Relaxed structures: TaPt

In TaPt, every Ta atom was replaced by V, Nb or W. Each began in the structure of TaPt, and the atoms and the lattice relaxed within its symmetry.

TaPt (Pmma), relaxed in optB88-vdW (VASP):
{"group": "Pmma", "cell": {"a": 4.669, "b": 2.813, "c": 5.034}, "sites": [["Pt", "2f", 0.25, 0.5, 0.3226], ["Ta", "2e", 0.25, 0, 0.8192]]}

TaPt (Pmma), relaxed in mBEEF (VASP):
{"group": "Pmma", "cell": {"a": 4.587, "b": 2.746, "c": 4.957}, "sites": [["Pt", "2f", 0.25, 0.5, 0.3245], ["Ta", "2e", 0.25, 0, 0.8199]]}

TaPt (Pmma), relaxed in HISS+SOC (our DFT code):
{"group": "Pmma", "cell": {"a": 4.65, "b": 2.753, "c": 4.987}, "sites": [["Pt", "2f", 0.25, 0.5, 0.3223], ["Ta", "2e", 0.25, 0, 0.8153]]}

VPt (Pmma), relaxed in optB88-vdW (VASP):
{"group": "Pmma", "cell": {"a": 4.401, "b": 2.703, "c": 4.806}, "sites": [["Pt", "2f", 0.25, 0.5, 0.3187], ["V", "2e", 0.25, 0, 0.8303]]}

VPt (Pmma), relaxed in r2SCAN+SOC (our DFT code):
{"group": "Pmma", "cell": {"a": 4.375, "b": 2.677, "c": 4.773}, "sites": [["Pt", "2f", 0.25, 0.5, 0.3198], ["V", "2e", 0.25, 0, 0.83]]}

VPt (Pmma), relaxed in HISS+SOC (our DFT code):
{"group": "Pmma", "cell": {"a": 4.388, "b": 2.645, "c": 4.745}, "sites": [["Pt", "2f", 0.25, 0.5, 0.321], ["V", "2e", 0.25, 0, 0.829]]}

NbPt (Pmma), relaxed in optB88-vdW (VASP):
{"group": "Pmma", "cell": {"a": 4.641, "b": 2.814, "c": 5.051}, "sites": [["Nb", "2e", 0.25, 0, 0.8217], ["Pt", "2f", 0.25, 0.5, 0.3253]]}

NbPt (Pmma), relaxed in r2SCAN+SOC (our DFT code):
{"group": "Pmma", "cell": {"a": 4.624, "b": 2.785, "c": 5.029}, "sites": [["Nb", "2e", 0.25, 0, 0.8212], ["Pt", "2f", 0.25, 0.5, 0.3264]]}

NbPt (Pmma), relaxed in mBEEF (VASP):
{"group": "Pmma", "cell": {"a": 4.579, "b": 2.755, "c": 4.985}, "sites": [["Nb", "2e", 0.25, 0, 0.8214], ["Pt", "2f", 0.25, 0.5, 0.3273]]}

NbPt (Pmma), relaxed in HISS+SOC (our DFT code):
{"group": "Pmma", "cell": {"a": 4.621, "b": 2.742, "c": 5.016}, "sites": [["Nb", "2e", 0.25, 0, 0.8188], ["Pt", "2f", 0.25, 0.5, 0.3269]]}

WPt (Pmma), relaxed in optB88-vdW (VASP):
{"group": "Pmma", "cell": {"a": 4.523, "b": 2.769, "c": 4.99}, "sites": [["Pt", "2f", 0.25, 0.5, 0.3358], ["W", "2e", 0.25, 0, 0.8362]]}

WPt (Pmma), relaxed in r2SCAN+SOC (our DFT code):
{"group": "Pmma", "cell": {"a": 4.483, "b": 2.742, "c": 4.954}, "sites": [["Pt", "2f", 0.25, 0.5, 0.337], ["W", "2e", 0.25, 0, 0.8366]]}

WPt (Pmma), relaxed in mBEEF (VASP):
{"group": "Pmma", "cell": {"a": 4.436, "b": 2.706, "c": 4.903}, "sites": [["Pt", "2f", 0.25, 0.5, 0.3371], ["W", "2e", 0.25, 0, 0.8362]]}

WPt (Pmma), relaxed in HSE06 (our DFT code):
{"group": "Pmma", "cell": {"a": 4.466, "b": 2.727, "c": 4.961}, "sites": [["Pt", "2f", 0.25, 0.5, 0.3387], ["W", "2e", 0.25, 0, 0.838]]}

WPt (Pmma), relaxed in HISS+SOC (our DFT code):
{"group": "Pmma", "cell": {"a": 4.45, "b": 2.716, "c": 4.947}, "sites": [["Pt", "2f", 0.25, 0.5, 0.3393], ["W", "2e", 0.25, 0, 0.8381]]}

WPt (Pmma), held on the lattice of TaPt, relaxed in r2SCAN (our DFT code):
{"group": "Pmma", "cell": {"a": 4.643, "b": 2.787, "c": 5.005}, "sites": [["Pt", "2f", 0.25, 0.5, 0.3371], ["W", "2e", 0.25, 0, 0.8369]]}

WPt (Pmma), held on the lattice of TaPt, relaxed in PBEsol (our DFT code):
{"group": "Pmma", "cell": {"a": 4.615, "b": 2.776, "c": 4.979}, "sites": [["Pt", "2f", 0.25, 0.5, 0.3358], ["W", "2e", 0.25, 0, 0.8351]]}

WPt (Pmma), held on the lattice of TaPt, relaxed in optB88-vdW (VASP):
{"group": "Pmma", "cell": {"a": 4.669, "b": 2.812, "c": 5.034}, "sites": [["Pt", "2f", 0.25, 0.5, 0.3354], ["W", "2e", 0.25, 0, 0.8363]]}

WPt (Pmma), held on the lattice of TaPt, relaxed in r2SCAN+SOC (our DFT code):
{"group": "Pmma", "cell": {"a": 4.642, "b": 2.785, "c": 4.996}, "sites": [["Pt", "2f", 0.25, 0.5, 0.3369], ["W", "2e", 0.25, 0, 0.8367]]}

WPt (Pmma), held on the lattice of TaPt, relaxed in mBEEF (VASP):
{"group": "Pmma", "cell": {"a": 4.587, "b": 2.746, "c": 4.957}, "sites": [["Pt", "2f", 0.25, 0.5, 0.3368], ["W", "2e", 0.25, 0, 0.8362]]}

WPt (Pmma), held on the lattice of TaPt, relaxed in HSE06 (our DFT code):
{"group": "Pmma", "cell": {"a": 4.647, "b": 2.774, "c": 4.999}, "sites": [["Pt", "2f", 0.25, 0.5, 0.3392], ["W", "2e", 0.25, 0, 0.8383]]}

WPt (Pmma), held on the lattice of TaPt, relaxed in HISS+SOC (our DFT code):
{"group": "Pmma", "cell": {"a": 4.65, "b": 2.754, "c": 4.987}, "sites": [["Pt", "2f", 0.25, 0.5, 0.3404], ["W", "2e", 0.25, 0, 0.8384]]}

WPt (Pmma), held on the lattice of TaPt, relaxed in LDA (SIESTA):
{"group": "Pmma", "cell": {"a": 4.581, "b": 2.755, "c": 4.934}, "sites": [["Pt", "2f", 0.25, 0.5, 0.3355], ["W", "2e", 0.25, 0, 0.8352]]}
